Relaxed structures: Hg3Zn2Te5

In Hg3Zn2Te5, one Te atom in 15 (site 4 of 5) was replaced by Cl, Se or Bi. All runs used one cell of 30 atoms, in which the atoms and the lattice relaxed.

Hg3Zn2Te5 (Cm), relaxed in r2SCAN+D3(BJ):
{"group": "Cm", "cell": {"a": 7.766, "b": 4.484, "c": 18.565, "beta": 98.04}, "sites": [["Hg", "2a", 0.2008, 0, 0.6032], ["Hg", "2a", 0.2982, 0.5, 0.393], ["Hg", "2a", 0.4995, 0.5, 0.9978], ["Te", "2a", 0.0534, 0.5, 0.6608], ["Te", "2a", 0.151, 0, 0.4512], ["Te", "2a", 0.2465, 0.5, 0.2403], ["Te", "2a", 0.3521, 0, 0.0558], ["Te", "2a", 0.4482, 0.5, 0.8453], ["Zn", "2a", 0.101, 0.5, 0.8038], ["Zn", "2a", 0.3993, 0, 0.1988]]}

Hg3Zn2Te5 (Cm), relaxed in r2SCAN0:
{"group": "Cm", "cell": {"a": 7.782, "b": 4.492, "c": 18.561, "beta": 98.06}, "sites": [["Hg", "2a", 0.2013, 0, 0.6031], ["Hg", "2a", 0.298, 0.5, 0.3942], ["Hg", "2a", 0.4996, 0.5, 0.9984], ["Te", "2a", 0.0533, 0.5, 0.6594], ["Te", "2a", 0.1502, 0, 0.4509], ["Te", "2a", 0.2469, 0.5, 0.2414], ["Te", "2a", 0.3517, 0, 0.055], ["Te", "2a", 0.4485, 0.5, 0.8458], ["Zn", "2a", 0.101, 0.5, 0.8032], ["Zn", "2a", 0.3995, 0, 0.1988]]}

Hg3Zn2Te5 (Cm), relaxed in HSE06:
{"group": "Cm", "cell": {"a": 7.836, "b": 4.524, "c": 18.671, "beta": 98.05}, "sites": [["Hg", "2a", 0.0004, 0, 0.0015], ["Hg", "2a", 0.2018, 0, 0.6057], ["Hg", "2a", 0.2988, 0.5, 0.3969], ["Te", "2a", 0.0515, 0, 0.1542], ["Te", "2a", 0.1483, 0.5, 0.9452], ["Te", "2a", 0.253, 0, 0.7586], ["Te", "2a", 0.3498, 0.5, 0.5492], ["Te", "2a", 0.4469, 0, 0.3408], ["Zn", "2a", 0.1005, 0.5, 0.8012], ["Zn", "2a", 0.399, 0, 0.1969]]}

Cl substituting for Te (site 4 of 5) in Hg3Zn2Te5 (Cm), 1 in 15, relaxed in r2SCAN:
30
Lattice="6.9422 -4.0081 -0.0156 -0.1083 7.8286 0.0078 -2.3466 1.3548 18.6605" pbc="T T T"
Hg 6.894 -3.981 0.104
Hg 4.673 -0.008 0.06
Hg 2.236 3.785 0.068
Te 4.62 -0.077 2.89
Te 0.018 -0.01 2.925
Te 2.268 3.866 2.898
Zn 2.323 -1.341 3.651
Zn 4.559 2.536 3.677
Zn -0.025 2.612 3.684
Te 2.273 -1.312 6.3
Te -0.044 2.596 6.33
Te 4.564 2.561 6.322
Hg 4.534 -2.618 7.299
Hg 2.259 1.321 7.354
Hg -0.122 5.212 7.362
Te 4.543 -2.623 10.168
Te 2.353 1.318 10.214
Te -0.073 5.132 10.222
Hg -0.051 0.029 10.563
Hg 4.553 -0.056 11.333
Hg 2.217 3.913 11.341
Te 4.642 0.034 14.186
Te 2.183 3.792 14.194
Cl -0.599 0.346 14.276
Zn -0.186 2.633 15.069
Zn 4.461 2.665 15.061
Zn 2.879 -1.662 15.192
Te 2.285 -1.319 17.669
Te -0.037 2.538 17.671
Te 4.617 2.584 17.663

Cl substituting for Te (site 4 of 5) in Hg3Zn2Te5 (Cm), 1 in 15, relaxed in PBEsol:
30
Lattice="6.8857 -3.9755 -0.0227 -0.0986 7.7801 0.0114 -2.3424 1.3524 18.3976" pbc="T T T"
Hg 6.851 -3.956 0.092
Hg 4.635 -0.01 0.052
Hg 2.228 3.771 0.063
Te 4.582 -0.067 2.859
Te 0.015 -0.009 2.9
Te 2.25 3.846 2.87
Zn 2.3 -1.328 3.574
Zn 4.523 2.53 3.599
Zn -0.028 2.598 3.61
Te 2.265 -1.307 6.215
Te 4.539 2.549 6.236
Te -0.037 2.574 6.248
Hg 4.513 -2.606 7.198
Hg 2.255 1.305 7.234
Hg -0.102 5.174 7.245
Te 4.499 -2.598 10.038
Te 2.33 1.315 10.07
Te -0.072 5.105 10.081
Hg -0.053 0.031 10.433
Hg 4.52 -0.043 11.164
Hg 2.199 3.887 11.175
Te 4.577 0.064 13.981
Te 2.135 3.784 13.992
Cl -0.626 0.362 14.052
Zn -0.216 2.619 14.845
Zn 4.411 2.682 14.834
Zn 2.821 -1.628 14.967
Te 2.253 -1.301 17.44
Te -0.05 2.534 17.433
Te 4.567 2.58 17.422

Cl substituting for Te (site 4 of 5) in Hg3Zn2Te5 (Cm), 1 in 15, relaxed in r2SCAN+D3(BJ):
30
Lattice="6.8845 -3.9748 -0.0132 -0.0991 7.7778 0.0066 -2.3225 1.3409 18.5108" pbc="T T T"
Hg 6.811 -3.932 0.097
Hg 4.638 0.014 0.057
Hg 2.208 3.754 0.063
Te 4.584 -0.069 2.87
Te 0.013 -0.008 2.902
Te 2.253 3.842 2.876
Zn 2.3 -1.328 3.612
Zn 4.525 2.526 3.647
Zn -0.024 2.597 3.654
Te 2.253 -1.301 6.249
Te 4.527 2.546 6.28
Te -0.04 2.584 6.286
Hg 4.501 -2.598 7.249
Hg 2.239 1.308 7.313
Hg -0.112 5.185 7.32
Te 4.507 -2.602 10.097
Te 2.334 1.309 10.15
Te -0.066 5.102 10.157
Hg -0.05 0.029 10.579
Hg 4.519 -0.055 11.254
Hg 2.208 3.892 11.261
Te 4.619 0.028 14.076
Cl -0.518 0.299 14.103
Te 2.187 3.764 14.082
Zn -0.154 2.58 14.915
Zn 4.474 2.646 14.909
Zn 2.817 -1.626 15.048
Te 2.241 -1.294 17.517
Te -0.04 2.511 17.511
Te 4.591 2.582 17.504

Cl substituting for Te (site 4 of 5) in Hg3Zn2Te5 (Cm), 1 in 15, relaxed in HSE06:
30
Lattice="6.9474 -4.0111 -0.0239 -0.0876 7.8704 0.012 -2.3652 1.3655 18.6478" pbc="T T T"
Hg 4.662 -0.021 0.047
Hg -0.011 0.007 0.118
Hg 2.261 3.844 0.059
Te 4.62 -0.06 2.881
Te 0.012 -0.007 2.924
Te 2.275 3.9 2.893
Zn 2.322 -1.341 3.651
Zn -0.024 2.629 3.677
Zn 4.571 2.565 3.665
Te 2.284 -1.319 6.321
Te -0.034 2.605 6.345
Te 4.587 2.587 6.333
Hg 4.557 -2.631 7.29
Hg 2.288 1.326 7.326
Hg -0.092 5.226 7.338
Te 4.54 -2.621 10.168
Te 2.339 1.337 10.2
Te -0.076 5.177 10.212
Hg -0.054 0.031 10.523
Hg 4.559 -0.035 11.282
Hg 2.222 3.94 11.294
Te 4.618 0.06 14.147
Te 2.17 3.841 14.158
Cl -0.632 0.365 14.317
Zn -0.2 2.675 15.067
Zn 4.443 2.695 15.055
Zn 2.86 -1.651 15.174
Te 2.29 -1.322 17.679
Te -0.052 2.59 17.685
Te 4.591 2.609 17.673

Se substituting for Te (site 4 of 5) in Hg3Zn2Te5 (Cm), 1 in 15, relaxed in r2SCAN:
30
Lattice="6.7386 -3.8905 -0.0015 0.0005 7.7819 0.0008 -2.2494 1.2987 18.4246" pbc="T T T"
Hg 6.734 -3.888 0.02
Hg 4.495 0.003 0.011
Hg 2.245 3.888 0.012
Te -0.004 0.002 2.84
Te 4.497 0.002 2.829
Te 2.247 3.886 2.83
Zn 2.249 -1.299 3.608
Zn 0.001 2.596 3.621
Zn 4.491 2.592 3.621
Te 2.26 -1.305 6.253
Te 0 2.611 6.263
Te 4.478 2.586 6.262
Hg 4.512 -2.605 7.337
Hg 2.223 1.282 7.337
Hg 0.002 5.215 7.338
Te 4.506 -2.602 10.145
Te 2.223 1.288 10.145
Te -0.003 5.213 10.146
Hg 4.489 0.003 11.193
Hg 2.242 3.893 11.194
Hg -0.005 0.003 11.298
Se 0 0 14.008
Te 4.492 0.001 14.002
Te 2.246 3.891 14.003
Zn 2.135 -1.233 14.715
Zn -0.001 2.465 14.716
Zn 4.604 2.66 14.715
Te 2.231 -1.288 17.357
Te -0.006 2.581 17.358
Te 4.501 2.606 17.357

Se substituting for Te (site 4 of 5) in Hg3Zn2Te5 (Cm), 1 in 15, relaxed in PBEsol:
30
Lattice="6.685 -3.8596 -0.0015 0.0008 7.7206 0.0007 -2.2314 1.2883 18.2639" pbc="T T T"
Hg 6.678 -3.856 0.018
Hg 4.461 0.005 0.008
Hg 2.228 3.855 0.009
Te -0.004 0.003 2.816
Te 4.461 0.003 2.805
Te 2.229 3.856 2.806
Zn 2.231 -1.288 3.57
Zn 0.001 2.576 3.584
Zn 4.455 2.572 3.584
Te 2.239 -1.293 6.2
Te -0.001 2.588 6.212
Te 4.444 2.568 6.211
Hg 4.47 -2.581 7.272
Hg 2.21 1.275 7.273
Hg 0.002 5.169 7.274
Te 4.472 -2.582 10.057
Te 2.206 1.277 10.058
Te -0.002 5.172 10.059
Hg 4.455 0.002 11.098
Hg 2.226 3.861 11.098
Hg -0.003 0.002 11.207
Se 0 0 13.885
Te 4.457 0.001 13.885
Te 2.228 3.86 13.886
Zn 2.12 -1.224 14.581
Zn -0.001 2.447 14.582
Zn 4.566 2.638 14.581
Te 2.213 -1.278 17.208
Te -0.006 2.56 17.209
Te 4.466 2.586 17.208

Se substituting for Te (site 4 of 5) in Hg3Zn2Te5 (Cm), 1 in 15, relaxed in r2SCAN+D3(BJ):
30
Lattice="6.6938 -3.8646 -0.0014 0.0004 7.73 0.0007 -2.234 1.2898 18.3217" pbc="T T T"
Hg 6.688 -3.861 0.026
Hg 4.466 0.004 0.014
Hg 2.23 3.86 0.015
Te -0.003 0.002 2.827
Te 4.468 0.002 2.814
Te 2.232 3.86 2.815
Zn 2.235 -1.29 3.582
Zn 0.001 2.579 3.597
Zn 4.461 2.575 3.596
Te 2.247 -1.297 6.213
Te 0 2.595 6.224
Te 4.447 2.568 6.224
Hg 4.484 -2.589 7.298
Hg 2.207 1.272 7.298
Hg 0.003 5.183 7.299
Te 4.479 -2.586 10.088
Te 2.205 1.278 10.088
Te -0.004 5.182 10.089
Hg 4.459 0.003 11.133
Hg 2.227 3.867 11.133
Hg -0.005 0.003 11.251
Se 0 0 13.937
Te 4.463 0.001 13.926
Te 2.231 3.865 13.927
Zn 2.123 -1.226 14.628
Zn -0.001 2.451 14.629
Zn 4.571 2.641 14.628
Te 2.216 -1.28 17.257
Te -0.006 2.563 17.258
Te 4.472 2.589 17.257

Se substituting for Te (site 4 of 5) in Hg3Zn2Te5 (Cm), 1 in 15, relaxed in r2SCAN0:
30
Lattice="6.7083 -3.873 -0.0017 -0.0012 7.744 0.0008 -2.2395 1.293 18.3174" pbc="T T T"
Hg 6.703 -3.87 0.013
Hg 4.475 0.002 0.006
Hg 2.234 3.867 0.007
Te -0.004 0.002 2.816
Te 4.476 0.001 2.807
Te 2.236 3.867 2.808
Zn 2.238 -1.292 3.594
Zn -0.001 2.584 3.606
Zn 4.469 2.58 3.605
Te 2.247 -1.297 6.24
Te -0.002 2.597 6.249
Te 4.457 2.574 6.248
Hg 4.487 -2.59 7.297
Hg 2.214 1.279 7.297
Hg -0.002 5.188 7.298
Te 4.489 -2.592 10.091
Te 2.216 1.28 10.091
Te -0.002 5.185 10.092
Hg 4.47 0.001 11.113
Hg 2.233 3.873 11.114
Hg -0.002 0.001 11.213
Se -0.001 0.001 13.906
Te 4.47 0.001 13.903
Te 2.233 3.872 13.904
Zn 2.123 -1.226 14.626
Zn -0.003 2.454 14.627
Zn 4.58 2.647 14.626
Te 2.221 -1.282 17.269
Te -0.005 2.568 17.27
Te 4.481 2.591 17.269

Se substituting for Te (site 4 of 5) in Hg3Zn2Te5 (Cm), 1 in 15, relaxed in HSE06:
30
Lattice="6.7553 -3.9002 -0.0007 -0.0006 7.7993 0.0004 -2.2532 1.3009 18.4235" pbc="T T T"
Hg 6.753 -3.899 0.01
Hg 4.505 0.001 0.005
Hg 2.251 3.897 0.005
Te -0.003 0.002 2.831
Te 4.508 0.002 2.824
Te 2.252 3.895 2.825
Zn 2.254 -1.301 3.618
Zn 0 2.601 3.628
Zn 4.502 2.598 3.628
Te 2.263 -1.306 6.28
Te -0.001 2.613 6.288
Te 4.491 2.593 6.288
Hg 4.518 -2.608 7.338
Hg 2.233 1.289 7.337
Hg 0 5.222 7.338
Te 4.519 -2.609 10.151
Te 2.235 1.29 10.15
Te -0.001 5.219 10.151
Hg 4.502 0.001 11.177
Hg 2.25 3.9 11.178
Hg -0.002 0.001 11.267
Se 0 0 13.981
Te 4.503 0 13.986
Te 2.251 3.899 13.986
Zn 2.14 -1.235 14.713
Zn -0.001 2.471 14.713
Zn 4.614 2.665 14.713
Te 2.24 -1.293 17.373
Te -0.003 2.587 17.373
Te 4.513 2.608 17.373

Bi substituting for Te (site 4 of 5) in Hg3Zn2Te5 (Cm), 1 in 15, relaxed in r2SCAN:
30
Lattice="6.7672 -3.907 0.0005 0.0035 7.8202 -0.0003 -2.2547 1.3017 18.4984" pbc="T T T"
Hg 0.037 -0.021 0.029
Hg 4.47 -0.02 0.028
Hg 2.256 3.959 0.028
Te 0.005 -0.003 2.858
Te 4.507 -0.001 2.859
Te 2.258 3.917 2.858
Zn 2.257 -1.303 3.639
Zn 0.002 2.608 3.621
Zn 4.513 2.607 3.621
Te 2.242 -1.295 6.277
Te 0.002 2.591 6.265
Te 4.528 2.616 6.265
Hg 4.494 -2.595 7.347
Hg 2.28 1.32 7.349
Hg 0 5.185 7.349
Te 4.545 -2.624 10.136
Te 2.217 1.284 10.138
Te 0 5.258 10.138
Hg 4.512 0.003 11.17
Hg 2.257 3.911 11.169
Hg -0.004 0.002 11.461
Te 4.517 -0.001 14.012
Te 2.263 3.909 14.012
Bi 0.005 -0.003 14.229
Zn 2.3 -1.328 14.783
Zn 0.008 2.646 14.783
Zn 4.483 2.583 14.784
Te 2.288 -1.321 17.466
Te -0.001 2.647 17.467
Te 4.478 2.591 17.467

Bi substituting for Te (site 4 of 5) in Hg3Zn2Te5 (Cm), 1 in 15, relaxed in PBEsol:
30
Lattice="6.7212 -3.8805 0.0026 0.0045 7.7687 -0.0013 -2.2351 1.2904 18.27" pbc="T T T"
Hg 0.026 -0.015 0.025
Hg 4.451 -0.013 0.023
Hg 2.241 3.921 0.021
Te 0.004 -0.002 2.828
Te 4.478 0 2.828
Te 2.244 3.891 2.827
Zn 2.242 -1.295 3.587
Zn 0.003 2.591 3.572
Zn 4.484 2.59 3.573
Te 2.231 -1.288 6.211
Te 0.003 2.577 6.2
Te 4.496 2.597 6.201
Hg 4.471 -2.581 7.255
Hg 2.259 1.306 7.255
Hg 0.003 5.159 7.254
Te 4.511 -2.604 10.025
Te 2.211 1.278 10.026
Te 0.004 5.215 10.024
Hg 4.485 0.001 11.044
Hg 2.246 3.884 11.043
Hg 0 0 11.263
Te 4.491 -0.002 13.853
Te 2.252 3.881 13.852
Bi 0.009 -0.005 14.035
Zn 2.288 -1.321 14.595
Zn 0.012 2.626 14.593
Zn 4.457 2.565 14.595
Te 2.27 -1.31 17.255
Te 0.003 2.619 17.255
Te 4.459 2.577 17.256

Bi substituting for Te (site 4 of 5) in Hg3Zn2Te5 (Cm), 1 in 15, relaxed in r2SCAN+D3(BJ):
30
Lattice="6.7212 -3.8805 0.0009 0.0036 7.7673 -0.0005 -2.2385 1.2924 18.392" pbc="T T T"
Hg 0.041 -0.024 0.032
Hg 4.435 -0.022 0.031
Hg 2.24 3.937 0.031
Te 0.005 -0.003 2.842
Te 4.476 -0.001 2.843
Te 2.243 3.891 2.843
Zn 2.242 -1.294 3.614
Zn 0.002 2.59 3.593
Zn 4.483 2.59 3.594
Te 2.227 -1.286 6.238
Te 0.002 2.573 6.223
Te 4.498 2.599 6.224
Hg 4.463 -2.577 7.307
Hg 2.266 1.313 7.309
Hg 0 5.149 7.308
Te 4.521 -2.61 10.079
Te 2.197 1.272 10.08
Te 0.001 5.228 10.08
Hg 4.482 0.002 11.107
Hg 2.243 3.885 11.106
Hg -0.002 0.001 11.409
Te 4.488 -0.002 13.931
Te 2.249 3.882 13.931
Bi 0.006 -0.004 14.164
Zn 2.289 -1.322 14.695
Zn 0.008 2.632 14.695
Zn 4.45 2.563 14.696
Te 2.277 -1.315 17.363
Te 0 2.633 17.363
Te 4.444 2.571 17.364

Bi substituting for Te (site 4 of 5) in Hg3Zn2Te5 (Cm), 1 in 15, relaxed in HSE06:
30
Lattice="6.7758 -3.912 0.002 -0.0002 7.8237 -0.001 -2.2546 1.3017 18.565" pbc="T T T"
Hg 0.028 -0.016 0.03
Hg 4.489 -0.016 0.031
Hg 2.258 3.944 0.03
Te 0.006 -0.003 2.861
Te 4.514 -0.003 2.863
Te 2.26 3.916 2.862
Zn 0.001 2.608 3.647
Zn 4.517 2.607 3.648
Zn 2.26 -1.305 3.663
Te 2.249 -1.299 6.322
Te 0.001 2.597 6.311
Te 4.527 2.612 6.312
Hg 4.504 -2.601 7.373
Hg 2.273 1.315 7.376
Hg -0.003 5.197 7.375
Te 4.549 -2.626 10.169
Te 2.232 1.286 10.172
Te 0.002 5.248 10.171
Hg 4.519 -0.002 11.199
Hg 2.261 3.911 11.198
Hg -0.001 0.001 11.456
Te 4.521 -0.003 14.045
Te 2.263 3.91 14.044
Bi 0.005 -0.003 14.224
Zn 0.004 2.646 14.848
Zn 4.487 2.585 14.849
Zn 2.297 -1.326 14.851
Te 2.29 -1.322 17.548
Te 0.005 2.635 17.546
Te 4.496 2.59 17.547
